Relaxed structures: MgWO4

In MgWO4, one Mg atom in 4 was replaced by Mn or Mo. All runs used one cell of 24 atoms, in which the atoms and the lattice relaxed.

Mn substituting for Mg in MgWO4 (P2/c), 1 in 4, spin-polarized, relaxed in r2SCAN:
24
Lattice="-4.639 0 -4.951 4.7747 0 -4.9274 -4.7068 -5.7015 -0.0118" pbc="T T T"
Mg 0.117 -0.983 -8.662
W -2.235 -3.887 -8.65
O -5.742 -5.014 -7.95
O -1.231 -2.23 -7.721
O -3.267 -3.445 -7.118
O 1.243 -0.719 -6.94
Mn -4.622 -4.704 -6.186
W -2.263 -1.811 -6.18
O -1.074 -0.719 -5.408
O 3.635 -0.701 -5.436
O -1.275 -3.469 -5.263
O -5.978 -3.445 -5.254
O -3.31 -2.25 -4.643
O 1.401 -2.23 -4.627
O -8.205 -4.991 -4.472
O -3.502 -5.014 -4.422
W -2.303 -3.882 -3.71
Mg 0.053 -0.983 -3.686
O -5.814 -4.991 -2.973
O -1.296 -2.25 -2.778
O -3.33 -3.469 -2.158
O 1.174 -0.701 -1.961
Mg -4.69 -4.719 -1.247
W -2.342 -1.811 -1.24

Mn substituting for Mg in MgWO4 (P2/c), 1 in 4, spin-polarized, relaxed in PBEsol:
24
Lattice="-4.6284 0 -4.943 4.7677 0 -4.9233 -4.6981 -5.6866 -0.0099" pbc="T T T"
W -2.227 -3.872 -8.638
Mg 0.122 -0.975 -8.644
O -5.717 -4.991 -7.922
O -1.229 -2.233 -7.719
O -3.267 -3.451 -7.092
O 1.236 -0.706 -6.916
Mn -4.611 -4.705 -6.176
W -2.259 -1.815 -6.174
O -1.062 -0.706 -5.417
O 3.636 -0.699 -5.426
O -5.955 -3.451 -5.26
O -1.266 -3.452 -5.258
O -3.298 -2.241 -4.628
O 1.403 -2.233 -4.614
O -8.192 -4.983 -4.461
O -3.505 -4.991 -4.431
W -2.297 -3.86 -3.705
Mg 0.053 -0.975 -3.689
O -5.797 -4.983 -2.968
O -1.296 -2.241 -2.782
O -3.328 -3.452 -2.152
O 1.167 -0.699 -1.964
Mg -4.681 -4.71 -1.243
W -2.335 -1.815 -1.236

Mn substituting for Mg in MgWO4 (P2/c), 1 in 4, spin-polarized, relaxed in HSE06:
24
Lattice="-4.6474 0 -4.9405 4.7973 0 -4.9301 -4.7223 -5.7119 -0.0052" pbc="T T T"
Mg 0.127 -0.998 -8.658
W -2.23 -3.885 -8.639
O -5.759 -5.018 -7.953
O -1.233 -2.232 -7.707
O -3.254 -3.438 -7.118
O 1.265 -0.74 -6.939
Mn -4.629 -4.697 -6.174
W -2.263 -1.82 -6.17
O -1.078 -0.74 -5.399
O 3.648 -0.712 -5.448
O -1.286 -3.477 -5.254
O -6.003 -3.438 -5.231
O -3.307 -2.26 -4.639
O 1.42 -2.232 -4.631
O -8.219 -4.984 -4.45
O -3.498 -5.018 -4.395
W -2.305 -3.888 -3.704
Mg 0.06 -0.998 -3.681
O -5.836 -4.984 -2.969
O -1.303 -2.26 -2.769
O -3.324 -3.477 -2.154
O 1.186 -0.712 -1.95
Mg -4.704 -4.715 -1.239
W -2.347 -1.82 -1.238

Mn substituting for Mg in MgWO4 (P2/c), 1 in 4, spin-polarized, relaxed in HISS:
24
Lattice="-4.631 0 -4.9265 4.7848 0 -4.9203 -4.7079 -5.6787 -0.0031" pbc="T T T"
W -2.219 -3.86 -8.618
Mg 0.131 -0.989 -8.639
O -5.741 -4.99 -7.937
O -1.228 -2.218 -7.687
O -3.236 -3.414 -7.102
O 1.268 -0.738 -6.922
Mn -4.612 -4.669 -6.157
W -2.253 -1.81 -6.154
O -1.075 -0.738 -5.386
O 3.637 -0.708 -5.441
O -1.284 -3.457 -5.241
O -5.988 -3.414 -5.213
O -3.292 -2.249 -4.627
O 1.42 -2.218 -4.622
O -8.19 -4.954 -4.432
O -3.482 -4.99 -4.377
W -2.296 -3.866 -3.694
Mg 0.062 -0.989 -3.67
O -5.819 -4.954 -2.963
O -1.3 -2.249 -2.761
O -3.308 -3.457 -2.147
O 1.186 -0.708 -1.941
Mg -4.689 -4.692 -1.234
W -2.34 -1.81 -1.234

Mo substituting for Mg in MgWO4 (P2/c), 1 in 4, spin-polarized, relaxed in r2SCAN:
24
Lattice="-4.6101 0 -4.9882 4.7703 0 -4.9885 -4.6902 -5.6825 0.0002" pbc="T T T"
Mg 0.127 -0.975 -8.772
W -2.205 -3.857 -8.729
O -5.671 -4.997 -8.006
O -1.217 -2.225 -7.8
O -3.267 -3.448 -7.168
O 1.241 -0.683 -7.02
Mo -4.59 -4.814 -6.235
W -2.248 -1.83 -6.244
O -1.04 -0.683 -5.451
O 3.649 -0.699 -5.517
O -5.913 -3.448 -5.302
O -1.256 -3.445 -5.327
O -3.281 -2.239 -4.675
O 1.417 -2.225 -4.671
O -8.161 -4.965 -4.494
O -3.509 -4.997 -4.465
W -2.285 -3.807 -3.741
Mg 0.073 -0.975 -3.698
O -5.789 -4.965 -2.988
O -1.289 -2.239 -2.807
O -3.314 -3.445 -2.156
O 1.162 -0.699 -1.966
Mg -4.67 -4.7 -1.247
W -2.322 -1.83 -1.239

Mo substituting for Mg in MgWO4 (P2/c), 1 in 4, spin-polarized, relaxed in PBEsol:
24
Lattice="-4.6037 0 -4.9881 4.7464 0 -4.9725 -4.6751 -5.676 -0.0078" pbc="T T T"
W -2.213 -3.844 -8.719
Mg 0.116 -0.966 -8.747
O -5.667 -4.976 -7.961
O -1.229 -2.229 -7.796
O -3.281 -3.461 -7.136
O 1.227 -0.668 -6.978
Mo -4.586 -4.822 -6.233
W -2.262 -1.839 -6.236
O -1.049 -0.668 -5.473
O 3.63 -0.696 -5.488
O -5.891 -3.461 -5.33
O -1.255 -3.435 -5.318
O -3.281 -2.237 -4.658
O 1.407 -2.229 -4.654
O -8.15 -4.965 -4.495
O -3.504 -4.976 -4.505
W -2.284 -3.798 -3.739
Mg 0.062 -0.966 -3.703
O -5.768 -4.965 -2.999
O -1.287 -2.237 -2.82
O -3.313 -3.435 -2.16
O 1.152 -0.696 -1.974
Mg -4.657 -4.703 -1.253
W -2.307 -1.839 -1.242

Mo substituting for Mg in MgWO4 (P2/c), 1 in 4, spin-polarized, relaxed in HSE06:
24
Lattice="-4.6186 0 -4.9645 4.7825 0 -4.968 -4.7006 -5.6926 0.0017" pbc="T T T"
W -2.207 -3.858 -8.69
Mg 0.108 -0.979 -8.73
O -5.655 -5.021 -7.986
O -1.236 -2.234 -7.755
O -3.269 -3.452 -7.139
O 1.253 -0.691 -6.978
Mo -4.598 -4.814 -6.206
W -2.247 -1.836 -6.192
O 3.641 -0.719 -5.501
O -1.048 -0.691 -5.438
O -5.928 -3.452 -5.273
O -1.254 -3.435 -5.309
O -3.288 -2.234 -4.671
O 1.441 -2.234 -4.661
O -8.16 -4.962 -4.473
O -3.541 -5.021 -4.426
W -2.289 -3.832 -3.724
Mg 0.097 -0.979 -3.685
O -5.819 -4.962 -2.971
O -1.29 -2.234 -2.776
O -3.324 -3.435 -2.139
O 1.183 -0.719 -1.95
W -2.331 -1.836 -1.255
Mg -4.68 -4.682 -1.24

Mo substituting for Mg in MgWO4 (P2/c), 1 in 4, spin-polarized, relaxed in HISS:
24
Lattice="-4.6118 0 -4.9461 4.7726 0 -4.947 -4.6922 -5.6721 0.0005" pbc="T T T"
W -2.205 -3.843 -8.656
Mg 0.098 -0.975 -8.699
O -5.642 -5.013 -7.962
O -1.245 -2.227 -7.722
O -3.259 -3.434 -7.112
O 1.257 -0.697 -6.951
Mo -4.592 -4.792 -6.183
W -2.245 -1.828 -6.161
O 3.623 -0.717 -5.483
O -1.055 -0.697 -5.415
O -5.925 -3.434 -5.254
O -1.25 -3.418 -5.287
O -3.291 -2.222 -4.662
O 1.446 -2.227 -4.645
O -8.141 -4.941 -4.455
O -3.542 -5.013 -4.404
W -2.286 -3.827 -3.71
Mg 0.103 -0.975 -3.668
O -5.815 -4.941 -2.964
O -1.281 -2.222 -2.757
O -3.321 -3.418 -2.132
O 1.189 -0.717 -1.938
W -2.326 -1.828 -1.258
Mg -4.672 -4.66 -1.236
